Relaxed structures: ZnO

A uniaxial stress strained ZnO along [0001]. Positive strain is tensile. The atoms and the rest of the lattice relaxed, so that the only stress is the imposed one.

ZnO (P63mc), -2% uniaxial strain along [0001], relaxed in PBE (VASP):
{"group": "P6_3mc", "cell": {"a": 3.308, "c": 5.2}, "sites": [["O", "2b", "1/3", "2/3", 0.617], ["Zn", "2b", "1/3", "2/3", 0.0027]]}

ZnO (P63mc), -1% uniaxial strain along [0001], relaxed in PBE (VASP):
{"group": "P6_3mc", "cell": {"a": 3.297, "c": 5.253}, "sites": [["O", "2b", "1/3", "2/3", 0.6187], ["Zn", "2b", "1/3", "2/3", 0.001]]}

ZnO (P63mc), +2% uniaxial strain along [0001], relaxed in PBE (VASP):
{"group": "P6_3mc", "cell": {"a": 3.267, "c": 5.412}, "sites": [["O", "2b", "1/3", "2/3", 0.6233], ["Zn", "2b", "1/3", "2/3", 0.9964]]}

ZnO (P63mc), +2% uniaxial strain along [0001], other dimensions held, relaxed in PBE (VASP):
{"group": "P6_3mc", "cell": {"a": 3.287, "c": 5.412}, "sites": [["O", "2b", "1/3", "2/3", 0.6225], ["Zn", "2b", "1/3", "2/3", 0.9972]]}
